Relaxed structures: GaAlP2

In GaAlP2, one P atom in 24 (site 5 of 8) was replaced by Si or Se. All runs used one cell of 48 atoms, in which the atoms and the lattice relaxed.

GaAlP2 (P3m1), relaxed in HSE06:
{"group": "P3m1", "cell": {"a": 3.86, "c": 25.391}, "sites": [["Al", "1a", 0, 0, 0.3749], ["Al", "1b", "1/3", "2/3", 0.2498], ["Al", "1b", "1/3", "2/3", 0.4999], ["Al", "1b", "1/3", "2/3", 0.9997], ["Ga", "1a", 0, 0, 0.125], ["Ga", "1a", 0, 0, 0.6251], ["Ga", "1a", 0, 0, 0.875], ["Ga", "1b", "1/3", "2/3", 0.75], ["P", "1a", 0, 0, 0.2186], ["P", "1a", 0, 0, 0.4686], ["P", "1a", 0, 0, 0.7187], ["P", "1a", 0, 0, 0.9686], ["P", "1b", "1/3", "2/3", 0.0934], ["P", "1b", "1/3", "2/3", 0.3435], ["P", "1b", "1/3", "2/3", 0.5936], ["P", "1b", "1/3", "2/3", 0.8436]]}

Si substituting for P (site 5 of 8) in GaAlP2 (P3m1), 1 in 24, relaxed in r2SCAN:
{"group": "P31m", "cell": {"a": 6.674, "c": 25.493}, "sites": [["Al", "1a", 0, 0, 0.3748], ["Al", "2b", "1/3", "2/3", 0.3743], ["Al", "3c", 0, 0.3326, 0.0004], ["Al", "3c", 0, 0.3332, 0.2496], ["Al", "3c", 0, 0.3346, 0.4992], ["Ga", "1a", 0, 0, 0.1254], ["Ga", "1a", 0, 0, 0.6247], ["Ga", "1a", 0, 0, 0.8752], ["Ga", "2b", "1/3", "2/3", 0.1253], ["Ga", "2b", "1/3", "2/3", 0.6249], ["Ga", "2b", "1/3", "2/3", 0.8766], ["Ga", "3c", 0, 0.3342, 0.7516], ["P", "1a", 0, 0, 0.2183], ["P", "1a", 0, 0, 0.4681], ["P", "1a", 0, 0, 0.9685], ["P", "2b", "1/3", "2/3", 0.2182], ["P", "2b", "1/3", "2/3", 0.4674], ["P", "2b", "1/3", "2/3", 0.7186], ["P", "2b", "1/3", "2/3", 0.9694], ["P", "3c", 0, 0.333, 0.3428], ["P", "3c", 0, 0.3331, 0.0937], ["P", "3c", 0, 0.3344, 0.5925], ["P", "3c", 0, 0.3359, 0.8444], ["Si", "1a", 0, 0, 0.7175]]}

Si substituting for P (site 5 of 8) in GaAlP2 (P3m1), 1 in 24, relaxed in PBEsol:
{"group": "P31m", "cell": {"a": 6.66, "c": 25.431}, "sites": [["Al", "1a", 0, 0, 0.3749], ["Al", "2b", "1/3", "2/3", 0.3742], ["Al", "3c", 0, 0.3324, 0.0004], ["Al", "3c", 0, 0.3332, 0.2495], ["Al", "3c", 0, 0.3348, 0.4993], ["Ga", "1a", 0, 0, 0.1253], ["Ga", "1a", 0, 0, 0.6247], ["Ga", "1a", 0, 0, 0.8749], ["Ga", "2b", "1/3", "2/3", 0.1252], ["Ga", "2b", "1/3", "2/3", 0.6251], ["Ga", "2b", "1/3", "2/3", 0.8766], ["Ga", "3c", 0, 0.3345, 0.7515], ["P", "1a", 0, 0, 0.2181], ["P", "1a", 0, 0, 0.4683], ["P", "1a", 0, 0, 0.9682], ["P", "2b", "1/3", "2/3", 0.2181], ["P", "2b", "1/3", "2/3", 0.4674], ["P", "2b", "1/3", "2/3", 0.7186], ["P", "2b", "1/3", "2/3", 0.9694], ["P", "3c", 0, 0.3329, 0.3428], ["P", "3c", 0, 0.333, 0.0937], ["P", "3c", 0, 0.3344, 0.5927], ["P", "3c", 0, 0.336, 0.8443], ["Si", "1a", 0, 0, 0.7176]]}

Si substituting for P (site 5 of 8) in GaAlP2 (P3m1), 1 in 24, relaxed in r2SCAN+D3(BJ):
{"group": "P31m", "cell": {"a": 6.645, "c": 25.387}, "sites": [["Al", "1a", 0, 0, 0.3748], ["Al", "2b", "1/3", "2/3", 0.3743], ["Al", "3c", 0, 0.3326, 0.0004], ["Al", "3c", 0, 0.3332, 0.2496], ["Al", "3c", 0, 0.3346, 0.4992], ["Ga", "1a", 0, 0, 0.1254], ["Ga", "1a", 0, 0, 0.6247], ["Ga", "1a", 0, 0, 0.8751], ["Ga", "2b", "1/3", "2/3", 0.1252], ["Ga", "2b", "1/3", "2/3", 0.625], ["Ga", "2b", "1/3", "2/3", 0.8766], ["Ga", "3c", 0, 0.3343, 0.7516], ["P", "1a", 0, 0, 0.2182], ["P", "1a", 0, 0, 0.4682], ["P", "1a", 0, 0, 0.9684], ["P", "2b", "1/3", "2/3", 0.2182], ["P", "2b", "1/3", "2/3", 0.4674], ["P", "2b", "1/3", "2/3", 0.7186], ["P", "2b", "1/3", "2/3", 0.9694], ["P", "3c", 0, 0.333, 0.3428], ["P", "3c", 0, 0.3331, 0.0937], ["P", "3c", 0, 0.3344, 0.5925], ["P", "3c", 0, 0.3359, 0.8443], ["Si", "1a", 0, 0, 0.7176]]}

Si substituting for P (site 5 of 8) in GaAlP2 (P3m1), 1 in 24, relaxed in HSE06:
{"group": "P31m", "cell": {"a": 6.683, "c": 25.501}, "sites": [["Al", "1a", 0, 0, 0.3747], ["Al", "2b", "1/3", "2/3", 0.3741], ["Al", "3c", 0, 0.3326, 0.0006], ["Al", "3c", 0, 0.3332, 0.2497], ["Al", "3c", 0, 0.3346, 0.4988], ["Ga", "1a", 0, 0, 0.1255], ["Ga", "1a", 0, 0, 0.6239], ["Ga", "1a", 0, 0, 0.8754], ["Ga", "2b", "1/3", "2/3", 0.1254], ["Ga", "2b", "1/3", "2/3", 0.6243], ["Ga", "2b", "1/3", "2/3", 0.8769], ["Ga", "3c", 0, 0.3345, 0.7517], ["P", "1a", 0, 0, 0.2186], ["P", "1a", 0, 0, 0.468], ["P", "1a", 0, 0, 0.9689], ["P", "2b", "1/3", "2/3", 0.2186], ["P", "2b", "1/3", "2/3", 0.4672], ["P", "2b", "1/3", "2/3", 0.7183], ["P", "2b", "1/3", "2/3", 0.9699], ["P", "3c", 0, 0.333, 0.3429], ["P", "3c", 0, 0.3331, 0.0939], ["P", "3c", 0, 0.3345, 0.592], ["P", "3c", 0, 0.3359, 0.8447], ["Si", "1a", 0, 0, 0.7171]]}

Se substituting for P (site 5 of 8) in GaAlP2 (P3m1), 1 in 24, relaxed in r2SCAN:
{"group": "P31m", "cell": {"a": 6.703, "c": 25.379}, "sites": [["Al", "1a", 0, 0, 0.3748], ["Al", "2b", "1/3", "2/3", 0.3746], ["Al", "3c", 0, 0.3327, 0], ["Al", "3c", 0, 0.3333, 0.2496], ["Al", "3c", 0, 0.3342, 0.4991], ["Ga", "1a", 0, 0, 0.1251], ["Ga", "1a", 0, 0, 0.6186], ["Ga", "1a", 0, 0, 0.8747], ["Ga", "2b", "1/3", "2/3", 0.125], ["Ga", "2b", "1/3", "2/3", 0.6241], ["Ga", "2b", "1/3", "2/3", 0.8761], ["Ga", "3c", 0, 0.3552, 0.7526], ["P", "1a", 0, 0, 0.2185], ["P", "1a", 0, 0, 0.4688], ["P", "1a", 0, 0, 0.9684], ["P", "2b", "1/3", "2/3", 0.2185], ["P", "2b", "1/3", "2/3", 0.4683], ["P", "2b", "1/3", "2/3", 0.7181], ["P", "2b", "1/3", "2/3", 0.9692], ["P", "3c", 0, 0.3331, 0.0936], ["P", "3c", 0, 0.3332, 0.3433], ["P", "3c", 0, 0.3351, 0.8447], ["P", "3c", 0, 0.3362, 0.5932], ["Se", "1a", 0, 0, 0.7191]]}

Se substituting for P (site 5 of 8) in GaAlP2 (P3m1), 1 in 24, relaxed in PBEsol:
{"group": "P31m", "cell": {"a": 6.69, "c": 25.308}, "sites": [["Al", "1a", 0, 0, 0.3748], ["Al", "2b", "1/3", "2/3", 0.3745], ["Al", "3c", 0, 0.3327, 0], ["Al", "3c", 0, 0.3333, 0.2495], ["Al", "3c", 0, 0.3342, 0.4991], ["Ga", "1a", 0, 0, 0.125], ["Ga", "1a", 0, 0, 0.6185], ["Ga", "1a", 0, 0, 0.8749], ["Ga", "2b", "1/3", "2/3", 0.1249], ["Ga", "2b", "1/3", "2/3", 0.6241], ["Ga", "2b", "1/3", "2/3", 0.8761], ["Ga", "3c", 0, 0.3544, 0.7527], ["P", "1a", 0, 0, 0.2185], ["P", "1a", 0, 0, 0.4689], ["P", "1a", 0, 0, 0.9683], ["P", "2b", "1/3", "2/3", 0.2184], ["P", "2b", "1/3", "2/3", 0.4683], ["P", "2b", "1/3", "2/3", 0.718], ["P", "2b", "1/3", "2/3", 0.9692], ["P", "3c", 0, 0.3331, 0.0937], ["P", "3c", 0, 0.3331, 0.3433], ["P", "3c", 0, 0.3348, 0.8449], ["P", "3c", 0, 0.3365, 0.5933], ["Se", "1a", 0, 0, 0.7191]]}

Se substituting for P (site 5 of 8) in GaAlP2 (P3m1), 1 in 24, relaxed in r2SCAN+D3(BJ):
{"group": "P31m", "cell": {"a": 6.674, "c": 25.267}, "sites": [["Al", "1a", 0, 0, 0.3749], ["Al", "2b", "1/3", "2/3", 0.3746], ["Al", "3c", 0, 0.3327, 0.9999], ["Al", "3c", 0, 0.3333, 0.2496], ["Al", "3c", 0, 0.3342, 0.4992], ["Ga", "1a", 0, 0, 0.1251], ["Ga", "1a", 0, 0, 0.6187], ["Ga", "1a", 0, 0, 0.8747], ["Ga", "2b", "1/3", "2/3", 0.125], ["Ga", "2b", "1/3", "2/3", 0.6242], ["Ga", "2b", "1/3", "2/3", 0.876], ["Ga", "3c", 0, 0.355, 0.7526], ["P", "1a", 0, 0, 0.2185], ["P", "1a", 0, 0, 0.4688], ["P", "1a", 0, 0, 0.9683], ["P", "2b", "1/3", "2/3", 0.2185], ["P", "2b", "1/3", "2/3", 0.4684], ["P", "2b", "1/3", "2/3", 0.718], ["P", "2b", "1/3", "2/3", 0.9692], ["P", "3c", 0, 0.3331, 0.0936], ["P", "3c", 0, 0.3332, 0.3434], ["P", "3c", 0, 0.335, 0.8446], ["P", "3c", 0, 0.3362, 0.5932], ["Se", "1a", 0, 0, 0.7191]]}
